Tetragonal MoAg from first principles

The starting structure is that of Mo (Im-3m), with half of the Mo replaced by Ag in one ordered arrangement.

GPAW relaxed the cell in PBEsol, with GPAW's PBE PAW data sets, plane waves to 500 eV, Gaussian smearing of 0.1 eV. A copy was also relaxed with the machine-learned potential PET-OMat-S.

Computing times, on virtual CPUs of a shared Intel Xeon (Granite Rapids) server
Method | k-points | One run
PBEsol (GPAW) | 14×14×8 | 50 s on 1 CPU
r2SCAN+rVV10 (VASP) | 14×14×8 | not given
PET-OMat-S | n/a | under 1 s on 1 CPU
One run is the wall time to compute the 2-atom cell from scratch, at fixed geometry with those k-points, plus any analysis of its bands, orbitals and charges, which differs between methods.

A machine-learned potential finds that this structure, once disturbed, distorts and gains at least 15 meV per atom. The density of states is a broadened average over interpolated bands, and can be 20% or more from the value at the Fermi level itself. The Fermi velocity is from interpolated bands, which at times puts it 10 to 20% too low.

The crystal is tetragonal, P4/mmm (No. 123), with a = 2.642 Å, c = 4.496 Å. Its sites are Mo 1d (1/2, 1/2, 1/2); Ag 1a (0, 0, 0).

At 0 K, PBEsol finds almost no stiffness against one strain, though local-orbital AM05 in the program SIESTA finds no imaginary vibration at the zone centre. In PBEsol it is unstable against its elements.

Property | Method and value
Formation energy (eV/atom) | PBEsol gives 0.461, PET-OMat-S gives 0.500
Volume per atom (Å³) | PBEsol gives 15.69, PET-OMat-S gives 16.35
Bulk modulus (GPa) | PET-OMat-S gives 163
Density of states at E_F (states/eV per atom) | PBEsol gives 0.69
Highest phonon at Γ (cm⁻¹) | PBEsol gives 212, PET-OMat-S gives 198
Mean Fermi velocity (10⁵ m/s) | PBEsol gives 5.9

It has no band gap in PBEsol, and the states at the Fermi level are mainly Mo d. RPBE in our DFT code has no result, as it relaxes the parent to another structure. r2SCAN in our DFT code has no result, as it relaxes the parent to another structure.